Relaxed structures: InAlN2

The amount of C in InAlN2 was varied, by putting it in place of one N atom (next to 4 Al) in cells of 32 and 8 atoms. In each cell the atoms and the lattice relaxed.

C substituting for N (next to 4 Al) in InAlN2 (P3m1), 6.25% C, spin-polarized, relaxed in PBE (VASP):
{"group": "P3m1", "cell": {"a": 6.729, "c": 10.938}, "sites": [["Al", "1a", 0, 0, 0.7639], ["Al", "1b", "1/3", "2/3", 0.9874], ["Al", "3d", 0.0001, 0.5001, 0.7666], ["Al", "3d", 0.3402, 0.1701, 0.9876], ["C", "1a", 0, 0, 0.947], ["In", "1a", 0, 0, 0.2336], ["In", "1b", "1/3", "2/3", 0.5161], ["In", "3d", 0.0016, 0.5008, 0.2386], ["In", "3d", 0.3324, 0.1662, 0.5132], ["N", "1a", 0, 0, 0.434], ["N", "1b", "1/3", "2/3", 0.1603], ["N", "1b", "1/3", "2/3", 0.7183], ["N", "3d", 0.0011, 0.5006, 0.4371], ["N", "3d", 0.3335, 0.1667, 0.716], ["N", "3d", 0.337, 0.1685, 0.1617], ["N", "3d", 0.5008, 0.0016, 0.939]]}

C substituting for N (next to 4 Al) in InAlN2 (P3m1), 25% C, spin-polarized, relaxed in PBE (VASP):
8
Lattice="3.3639 0 0 -1.6819 2.9132 0 0 0 11.2957" pbc="T T T"
Al 1.682 0.971 0.012
N 1.682 0.971 1.896
In 0 0 2.756
N 0 0 4.911
In 1.682 0.971 5.795
N 1.682 0.971 7.98
Al 0 0 8.561
C 0 0 10.562
